Computed properties of Mo2F5 (C2/c)

Mo2F5 was built from Cr2Cl5 (C2/c; itself made from Cr2F5 by substitution) by replacing Cl by F, then replacing Cr by Mo.

How was it computed?
The DFT code relaxed the cell in PBE, with the DFT code's soft PAW datasets, plane waves to 420 eV, Gaussian smearing of 0.1 eV. That geometry also served for r2SCAN. A copy was also relaxed with the machine-learned potential PET-OMat-S.

Computing times, on virtual CPUs of a shared Intel Xeon (Granite Rapids) server
Method | k-points | One run
PBE | 6×6×5 | 2.7 min on 4 CPUs
r2SCAN | 6×6×5 | 2.4 min on 4 CPUs
PET-OMat-S | n/a | under 1 s on 1 CPU
One run is the wall time to compute the 14-atom cell from scratch, at fixed geometry with those k-points, plus any analysis of its bands, orbitals and charges, which differs between methods.

Bulk Mo2F5 was computed with parallel spins. At its relaxed geometry under PBE, the lower of two antiparallel starts ends about 35 meV per magnetic atom lower, so the moment, gap and stability given are not the ground state's. A review of the runs doubts the spin moment per atom and band gap from PBE, as the run may have ended in a false, metastable or unconverged electronic or spin state.

Where are the atoms?
data_Mo2F5
_symmetry_space_group_name_H-M 'C2/c'
_symmetry_Int_Tables_number 15
_cell_length_a 9.408
_cell_length_b 8.06
_cell_length_c 7.913
_cell_angle_alpha 90
_cell_angle_beta 125.42
_cell_angle_gamma 90
loop_
_atom_site_label
_atom_site_fract_x
_atom_site_fract_y
_atom_site_fract_z
F1 0.1945 0.0013 0.461
F2 0 0.3156 0.25
F3 0.3298 0.2335 0.3064
Mo1 0.25 0.25 0
Mo2 0.25 0.75 0

What does the calculation predict?
Property | Method and value
Band gap (eV) | r2SCAN gives 1.40
Spin moment per atom (μB) | r2SCAN gives 1.00
Volume per atom (Å³) | PET-OMat-S gives 16.94
Bulk modulus (GPa) | PET-OMat-S gives 25

The hybrid HSE06 in a DFT program has no result, as its electronic state failed the program's own checks.

What is known of its stability?
At 0 K, PET-OMat-S finds no imaginary vibration in a supercell of 56 atoms.